Relaxed structures: LaTiO3

A uniaxial stress strained LaTiO3 along [001]. Positive strain is tensile. The atoms and the rest of the lattice relaxed, so that the only stress is the imposed one.

LaTiO3 (Pnma), -1.6% uniaxial strain along [001], relaxed in r2SCAN (VASP):
{"group": "Pnma", "cell": {"a": 5.656, "b": 7.924, "c": 5.473}, "sites": [["La", "4c", 0.0434, 0.75, 0.4923], ["O", "4c", 0.0113, 0.25, 0.061], ["O", "8d", 0.2111, 0.0333, 0.7078], ["Ti", "4a", 0, 0, 0]]}

LaTiO3 (Pnma), -1.6% uniaxial strain along [001], relaxed in PBEsol (Quantum ESPRESSO):
{"group": "Pnma", "cell": {"a": 5.63, "b": 7.866, "c": 5.424}, "sites": [["La", "4c", 0.0448, 0.75, 0.4917], ["O", "4c", 0.0111, 0.25, 0.0589], ["O", "8d", 0.2111, 0.0325, 0.7076], ["Ti", "4a", 0, 0, 0]]}

LaTiO3 (Pnma), -0.8% uniaxial strain along [001], relaxed in r2SCAN (VASP):
{"group": "Pnma", "cell": {"a": 5.633, "b": 7.908, "c": 5.517}, "sites": [["La", "4c", 0.0419, 0.75, 0.4935], ["O", "4c", 0.0106, 0.25, 0.0626], ["O", "8d", 0.2116, 0.0338, 0.7094], ["Ti", "4a", 0, 0, 0]]}

LaTiO3 (Pnma), -0.8% uniaxial strain along [001], relaxed in PBEsol (Quantum ESPRESSO):
{"group": "Pnma", "cell": {"a": 5.606, "b": 7.852, "c": 5.468}, "sites": [["La", "4c", 0.043, 0.75, 0.4929], ["O", "4c", 0.0104, 0.25, 0.0606], ["O", "8d", 0.2117, 0.033, 0.7092], ["Ti", "4a", 0, 0, 0]]}

LaTiO3 (Pnma), +0.8% uniaxial strain along [001], relaxed in r2SCAN (VASP):
{"group": "Pnma", "cell": {"a": 5.588, "b": 7.876, "c": 5.606}, "sites": [["La", "4c", 0.0383, 0.75, 0.4954], ["O", "4c", 0.0092, 0.25, 0.0656], ["O", "8d", 0.213, 0.0349, 0.7127], ["Ti", "4a", 0, 0, 0]]}

LaTiO3 (Pnma), +0.8% uniaxial strain along [001], relaxed in PBEsol (Quantum ESPRESSO):
{"group": "Pnma", "cell": {"a": 5.557, "b": 7.822, "c": 5.556}, "sites": [["La", "4c", 0.0393, 0.75, 0.4953], ["O", "4c", 0.009, 0.25, 0.0635], ["O", "8d", 0.213, 0.0339, 0.7125], ["Ti", "4a", 0, 0, 0]]}

LaTiO3 (Pnma), +1.6% uniaxial strain along [001], relaxed in r2SCAN (VASP):
{"group": "Pnma", "cell": {"a": 5.566, "b": 7.861, "c": 5.651}, "sites": [["La", "4c", 0.0367, 0.75, 0.4965], ["O", "4c", 0.0084, 0.25, 0.0668], ["O", "8d", 0.2137, 0.0353, 0.7141], ["Ti", "4a", 0, 0, 0]]}

LaTiO3 (Pnma), +1.6% uniaxial strain along [001], relaxed in PBEsol (Quantum ESPRESSO):
{"group": "Pnma", "cell": {"a": 5.533, "b": 7.807, "c": 5.6}, "sites": [["La", "4c", 0.0373, 0.75, 0.4963], ["O", "4c", 0.0082, 0.25, 0.0647], ["O", "8d", 0.2139, 0.0343, 0.7142], ["Ti", "4a", 0, 0, 0]]}

LaTiO3 (Pnma), +1.6% uniaxial strain along [001], other dimensions held, relaxed in r2SCAN (VASP):
{"group": "Pnma", "cell": {"a": 5.61, "b": 7.892, "c": 5.651}, "sites": [["La", "4c", 0.0393, 0.75, 0.4954], ["O", "4c", 0.0102, 0.25, 0.0673], ["O", "8d", 0.2133, 0.0358, 0.713], ["Ti", "4a", 0, 0, 0]]}

LaTiO3 (Pnma), +1.6% uniaxial strain along [001], other dimensions held, relaxed in PBEsol (Quantum ESPRESSO):
{"group": "Pnma", "cell": {"a": 5.581, "b": 7.837, "c": 5.6}, "sites": [["La", "4c", 0.0403, 0.75, 0.4953], ["O", "4c", 0.0101, 0.25, 0.0654], ["O", "8d", 0.2134, 0.0349, 0.7131], ["Ti", "4a", 0, 0, 0]]}
